Relaxed structures: Pt2Au

Films of Pt2Au with (0001) faces were cut to different thicknesses. Each has the bulk's composition, and bare surfaces. Indices refer to the conventional cell of the ordered crystal (P-3m1). On the cubic axes of the simpler crystal in which Pt and Au aren't told apart, (0001) is of the type {111}. The in-plane lattice was held at the bulk's, and all atoms relaxed.

Pt2Au (P-3m1), relaxed in r2SCAN (our DFT code):
{"group": "P-3m1", "cell": {"a": 2.803, "c": 7.036}, "sites": [["Au", "1a", 0, 0, 0], ["Pt", "2d", "1/3", "2/3", 0.3371]]}

Pt2Au (P-3m1), relaxed in PBEsol (Quantum ESPRESSO):
{"group": "P-3m1", "cell": {"a": 2.785, "c": 6.956}, "sites": [["Au", "1a", 0, 0, 0], ["Pt", "2d", "1/3", "2/3", 0.3369]]}

Pt2Au (P-3m1), relaxed in rVV10+SOC (our DFT code):
{"group": "P-3m1", "cell": {"a": 2.861, "c": 7.128}, "sites": [["Au", "1a", 0, 0, 0], ["Pt", "2d", "1/3", "2/3", 0.3372]]}

Pt2Au (P-3m1), relaxed in SG4 (VASP):
{"group": "P-3m1", "cell": {"a": 2.785, "c": 6.95}, "sites": [["Au", "1a", 0, 0, 0], ["Pt", "2d", "1/3", "2/3", 0.3369]]}

Pt2Au (P-3m1), relaxed in r2SCAN+SOC (our DFT code):
{"group": "P-3m1", "cell": {"a": 2.805, "c": 7.011}, "sites": [["Au", "1a", 0, 0, 0], ["Pt", "2d", "1/3", "2/3", 0.3371]]}

The (0001) surface of Pt2Au (P-3m1), 7.0 Å film, relaxed in r2SCAN (our DFT code):
3
Lattice="2.8033 0 0 -1.4016 2.4277 0 0 0 17.684" pbc="T T F"
Pt 0 1.618 6.453
Au 0 0 8.842
Pt 1.402 0.809 11.231

The (0001) surface of Pt2Au (P-3m1), 7.0 Å film, relaxed in PBEsol (Quantum ESPRESSO):
3
Lattice="2.7851 0 0 -1.3926 2.412 0 0 0 17.684" pbc="T T F"
Pt 0 1.608 6.484
Au 0 0 8.842
Pt 1.393 0.804 11.2

The (0001) surface of Pt2Au (P-3m1), 7.0 Å film, relaxed in rVV10+SOC (our DFT code):
3
Lattice="2.8607 0 0 -1.4303 2.4774 0 0 0 17.684" pbc="T T F"
Pt 0 1.652 6.421
Au 0 0 8.842
Pt 1.43 0.826 11.263

The (0001) surface of Pt2Au (P-3m1), 7.0 Å film, relaxed in SG4 (VASP):
3
Lattice="2.7851 0 0 -1.3926 2.412 0 0 0 17.684" pbc="T T F"
Pt 0 1.608 6.489
Au 0 0 8.842
Pt 1.393 0.804 11.195

The (0001) surface of Pt2Au (P-3m1), 7.0 Å film, relaxed in r2SCAN+SOC (our DFT code):
3
Lattice="2.8052 0 0 -1.4026 2.4294 0 0 0 17.684" pbc="T T F"
Pt 0 1.62 6.47
Au 0 0 8.842
Pt 1.403 0.81 11.214

The (0001) surface of Pt2Au (P-3m1), 13.9 Å film, relaxed in r2SCAN (our DFT code):
6
Lattice="2.8033 0 0 -1.4016 2.4277 0 0 0 24.6362" pbc="T T F"
Pt 0 1.618 6.433
Au 0 0 8.802
Pt 1.402 0.809 11.176
Pt 0 1.618 13.46
Au 0 0 15.835
Pt 1.402 0.809 18.203

The (0001) surface of Pt2Au (P-3m1), 13.9 Å film, relaxed in PBEsol (Quantum ESPRESSO):
6
Lattice="2.7851 0 0 -1.3926 2.412 0 0 0 24.6362" pbc="T T F"
Pt 0 1.608 6.497
Au 0 0 8.838
Pt 1.393 0.804 11.187
Pt 0 1.608 13.449
Au 0 0 15.798
Pt 1.393 0.804 18.139

The (0001) surface of Pt2Au (P-3m1), 13.9 Å film, relaxed in rVV10+SOC (our DFT code):
6
Lattice="2.8607 0 0 -1.4303 2.4774 0 0 0 24.6362" pbc="T T F"
Pt 0 1.652 6.345
Au 0 0 8.754
Pt 1.43 0.826 11.161
Pt 0 1.652 13.475
Au 0 0 15.882
Pt 1.43 0.826 18.291

The (0001) surface of Pt2Au (P-3m1), 13.9 Å film, relaxed in SG4 (VASP):
6
Lattice="2.7851 0 0 -1.3926 2.412 0 0 0 24.6362" pbc="T T F"
Pt 0 1.608 6.511
Au 0 0 8.847
Pt 1.393 0.804 11.19
Pt 0 1.608 13.447
Au 0 0 15.789
Pt 1.393 0.804 18.125

The (0001) surface of Pt2Au (P-3m1), 13.9 Å film, relaxed in r2SCAN+SOC (our DFT code):
6
Lattice="2.8052 0 0 -1.4026 2.4294 0 0 0 24.6362" pbc="T T F"
Pt 0 1.62 6.459
Au 0 0 8.816
Pt 1.403 0.81 11.181
Pt 0 1.62 13.455
Au 0 0 15.82
Pt 1.403 0.81 18.178

The (0001) surface of Pt2Au (P-3m1), 20.9 Å film, relaxed in r2SCAN (our DFT code):
9
Lattice="2.8033 0 0 -1.4016 2.4277 0 0 0 31.5884" pbc="T T F"
Pt 0 1.618 6.392
Au 0 0 8.761
Pt 1.402 0.809 11.133
Pt 0 1.618 13.421
Au 0 0 15.794
Pt 1.402 0.809 18.168
Pt 0 1.618 20.455
Au 0 0 22.827
Pt 1.402 0.809 25.196

The (0001) surface of Pt2Au (P-3m1), 20.9 Å film, relaxed in PBEsol (Quantum ESPRESSO):
9
Lattice="2.7851 0 0 -1.3926 2.412 0 0 0 31.5884" pbc="T T F"
Pt 0 1.608 6.492
Au 0 0 8.834
Pt 1.393 0.804 11.18
Pt 0 1.608 13.447
Au 0 0 15.794
Pt 1.393 0.804 18.142
Pt 0 1.608 20.409
Au 0 0 22.754
Pt 1.393 0.804 25.096

The (0001) surface of Pt2Au (P-3m1), 20.9 Å film, relaxed in rVV10+SOC (our DFT code):
9
Lattice="2.8607 0 0 -1.4303 2.4774 0 0 0 31.5884" pbc="T T F"
Pt 0 1.652 6.257
Au 0 0 8.667
Pt 1.43 0.826 11.073
Pt 0 1.652 13.39
Au 0 0 15.794
Pt 1.43 0.826 18.199
Pt 0 1.652 20.516
Au 0 0 22.921
Pt 1.43 0.826 25.331

The (0001) surface of Pt2Au (P-3m1), 20.9 Å film, relaxed in SG4 (VASP):
9
Lattice="2.7851 0 0 -1.3926 2.412 0 0 0 31.5884" pbc="T T F"
Pt 0 1.608 6.514
Au 0 0 8.851
Pt 1.393 0.804 11.191
Pt 0 1.608 13.453
Au 0 0 15.794
Pt 1.393 0.804 18.136
Pt 0 1.608 20.398
Au 0 0 22.737
Pt 1.393 0.804 25.075

The (0001) surface of Pt2Au (P-3m1), 20.9 Å film, relaxed in r2SCAN+SOC (our DFT code):
9
Lattice="2.8052 0 0 -1.4026 2.4294 0 0 0 31.5884" pbc="T T F"
Pt 0 1.62 6.428
Au 0 0 8.787
Pt 1.403 0.81 11.151
Pt 0 1.62 13.43
Au 0 0 15.794
Pt 1.403 0.81 18.159
Pt 0 1.62 20.437
Au 0 0 22.801
Pt 1.403 0.81 25.16
